Relaxed structures: Ti3Ag2

In Ti3Ag2, one Ag atom in 18 was replaced by Zn or Pb. All runs used one cell of 45 atoms, in which the atoms and the lattice relaxed.

Ti3Ag2 (I4/mmm), relaxed in HSE06:
{"group": "I4/mmm", "cell": {"a": 3.136, "c": 17.342}, "sites": [["Ag", "4e", 0, 0, 0.1976], ["Ti", "2a", 0, 0, 0], ["Ti", "4e", 0, 0, 0.4017]]}

Zn substituting for Ag in Ti3Ag2 (I4/mmm), 1 in 18, relaxed in r2SCAN:
{"group": "I4mm", "cell": {"a": 9.622, "c": 16.434}, "sites": [["Ag", "2a", 0, 0, 0.1283], ["Ag", "8c", 0.1621, 0.1621, 0.6357], ["Ag", "8c", 0.1681, 0.1681, 0.03], ["Ag", "8d", 0, 0.3343, 0.5326], ["Ag", "8d", 0, 0.3352, 0.1335], ["Ti", "2a", 0, 0, 0.3316], ["Ti", "2a", 0, 0, 0.7423], ["Ti", "2a", 0, 0, 0.9292], ["Ti", "8c", 0.1614, 0.1614, 0.4394], ["Ti", "8c", 0.1648, 0.1648, 0.2268], ["Ti", "8c", 0.1803, 0.1803, 0.8339], ["Ti", "8d", 0, 0.3213, 0.3331], ["Ti", "8d", 0, 0.3347, 0.7353], ["Ti", "8d", 0, 0.3351, 0.9314], ["Zn", "2a", 0, 0, 0.5417]]}

Zn substituting for Ag in Ti3Ag2 (I4/mmm), 1 in 18, relaxed in PBEsol:
{"group": "I4mm", "cell": {"a": 9.562, "c": 16.138}, "sites": [["Ag", "2a", 0, 0, 0.1322], ["Ag", "8c", 0.1623, 0.1623, 0.6343], ["Ag", "8c", 0.1678, 0.1678, 0.0313], ["Ag", "8d", 0, 0.3339, 0.5319], ["Ag", "8d", 0, 0.3342, 0.1343], ["Ti", "2a", 0, 0, 0.3327], ["Ti", "2a", 0, 0, 0.7393], ["Ti", "2a", 0, 0, 0.9313], ["Ti", "8c", 0.1638, 0.1638, 0.436], ["Ti", "8c", 0.1664, 0.1664, 0.2303], ["Ti", "8c", 0.1733, 0.1733, 0.8339], ["Ti", "8d", 0, 0.3292, 0.3331], ["Ti", "8d", 0, 0.3336, 0.7337], ["Ti", "8d", 0, 0.3339, 0.9329], ["Zn", "2a", 0, 0, 0.5374]]}

Zn substituting for Ag in Ti3Ag2 (I4/mmm), 1 in 18, relaxed in HSE06 (doubtful: the cells may differ in a second way, such as a distortion that only some of them made, so their differences needn't come from the stated change):
{"group": "I4mm", "cell": {"a": 9.523, "c": 16.878}, "sites": [["Ag", "2a", 0, 0, 0.1255], ["Ag", "8c", 0.163, 0.163, 0.6376], ["Ag", "8c", 0.1684, 0.1684, 0.0282], ["Ag", "8d", 0, 0.3351, 0.5322], ["Ag", "8d", 0, 0.3367, 0.1339], ["Ti", "2a", 0, 0, 0.3304], ["Ti", "2a", 0, 0, 0.7452], ["Ti", "2a", 0, 0, 0.9266], ["Ti", "8c", 0.1586, 0.1586, 0.4405], ["Ti", "8c", 0.1627, 0.1627, 0.2254], ["Ti", "8c", 0.1857, 0.1857, 0.8341], ["Ti", "8d", 0, 0.312, 0.3328], ["Ti", "8d", 0, 0.3351, 0.7384], ["Ti", "8d", 0, 0.3358, 0.9285], ["Zn", "2a", 0, 0, 0.546]]}

Pb substituting for Ag in Ti3Ag2 (I4/mmm), 1 in 18, relaxed in r2SCAN:
{"group": "I4mm", "cell": {"a": 9.734, "c": 16.288}, "sites": [["Ag", "2a", 0, 0, 0.1408], ["Ag", "8c", 0.1643, 0.1643, 0.0346], ["Ag", "8c", 0.1727, 0.1727, 0.6341], ["Ag", "8d", 0, 0.3327, 0.1361], ["Ag", "8d", 0, 0.3364, 0.5303], ["Pb", "2a", 0, 0, 0.5275], ["Ti", "2a", 0, 0, 0.3395], ["Ti", "2a", 0, 0, 0.7234], ["Ti", "2a", 0, 0, 0.9402], ["Ti", "8c", 0.1544, 0.1544, 0.8316], ["Ti", "8c", 0.1674, 0.1674, 0.2375], ["Ti", "8c", 0.1766, 0.1766, 0.4287], ["Ti", "8d", 0, 0.3288, 0.9344], ["Ti", "8d", 0, 0.3331, 0.7317], ["Ti", "8d", 0, 0.3471, 0.3332]]}

Pb substituting for Ag in Ti3Ag2 (I4/mmm), 1 in 18, relaxed in PBEsol:
{"group": "I4mm", "cell": {"a": 9.679, "c": 16.003}, "sites": [["Ag", "2a", 0, 0, 0.1409], ["Ag", "8c", 0.1639, 0.1639, 0.0343], ["Ag", "8c", 0.1722, 0.1722, 0.6341], ["Ag", "8d", 0, 0.3328, 0.1362], ["Ag", "8d", 0, 0.3365, 0.5304], ["Pb", "2a", 0, 0, 0.528], ["Ti", "2a", 0, 0, 0.3394], ["Ti", "2a", 0, 0, 0.7259], ["Ti", "2a", 0, 0, 0.9384], ["Ti", "8c", 0.1562, 0.1562, 0.8318], ["Ti", "8c", 0.1673, 0.1673, 0.2374], ["Ti", "8c", 0.1765, 0.1765, 0.4285], ["Ti", "8d", 0, 0.3291, 0.9342], ["Ti", "8d", 0, 0.3327, 0.7318], ["Ti", "8d", 0, 0.3468, 0.3331]]}

Pb substituting for Ag in Ti3Ag2 (I4/mmm), 1 in 18, relaxed in HSE06 (doubtful: the cells may differ in a second way, such as a distortion that only some of them made, so their differences needn't come from the stated change):
{"group": "I4mm", "cell": {"a": 9.706, "c": 16.439}, "sites": [["Ag", "2a", 0, 0, 0.1429], ["Ag", "8c", 0.1656, 0.1656, 0.0346], ["Ag", "8c", 0.1729, 0.1729, 0.6336], ["Ag", "8d", 0, 0.332, 0.137], ["Ag", "8d", 0, 0.3364, 0.5293], ["Pb", "2a", 0, 0, 0.5271], ["Ti", "2a", 0, 0, 0.3456], ["Ti", "2a", 0, 0, 0.7182], ["Ti", "2a", 0, 0, 0.9454], ["Ti", "8c", 0.148, 0.148, 0.8314], ["Ti", "8c", 0.1689, 0.1689, 0.2402], ["Ti", "8c", 0.1757, 0.1757, 0.4263], ["Ti", "8d", 0, 0.3282, 0.9334], ["Ti", "8d", 0, 0.3326, 0.732], ["Ti", "8d", 0, 0.3531, 0.3324]]}
